Trigonal CrMnCl3Br3 from first principles

CrMnCl3Br3 was modelled from CrFeCl3Br3 (R3; itself made from FeCl3 by substitution) by replacing Fe by Mn.

How was it computed?
VASP relaxed the cell in rev-vdW-DF2, with PBE PAW potentials (Cl, Cr_pv, Mn_pv, Br), a 500 eV cutoff, Gaussian smearing of 0.1 eV. That geometry also served for LDA (Quantum ESPRESSO).

Computing times, on virtual CPUs of a shared server
Method | k-points | One run
rev-vdW-DF2 (VASP) | 7×7×7 | not given
LDA (Quantum ESPRESSO) | 7×7×7 | 11 min on 8 CPUs
One run is the wall time to compute the 8-atom cell from scratch, at fixed geometry with those k-points, plus any analysis of its bands, orbitals and charges, which differs between methods.

The density of states is a broadened average over interpolated bands, and can be 20% or more from the value at the Fermi level itself. rev-vdW-DF2 often misses the gap of magnetic compounds like this one. The formation energy's elemental references include the Br2 molecule and antiferromagnetic fcc Mn. Bulk CrMnCl3Br3 was computed with one antiparallel order, which can lower its symmetry. At its relaxed geometry under rev-vdW-DF2, the parallel order ends within 15 meV per magnetic atom, so the true order is left open.

Where are the atoms?
The crystal is trigonal (R3). Its primitive cell in JSON:
{"lattice_angstrom": [[3.0849, 1.781, 5.9048], [-3.0849, 1.781, 5.9048], [0.0, -3.5621, 5.9048]], "species": ["Cl", "Cl", "Cl", "Cr", "Mn", "Br", "Br", "Br"], "fractional": [[0.9278, 0.5549, 0.284], [0.284, 0.9278, 0.5549], [0.5549, 0.284, 0.9278], [0.3303, 0.3303, 0.3303], [0.6632, 0.6632, 0.6632], [0.4211, 0.7355, 0.0831], [0.7355, 0.0831, 0.4211], [0.0831, 0.4211, 0.7355]]}

What does the calculation predict?
Method | Formation energy (eV/atom) | Spin moment per atom (μB) | Volume per atom (Å³) | Density of states at E_F (states/eV per atom)
rev-vdW-DF2 | −1.057 | 0.12 | 24.33 | 0.65
LDA | n/a | 0.00 | n/a | 2.27

It has no band gap in rev-vdW-DF2, and the states at the Fermi level are mainly Mn d and Br p.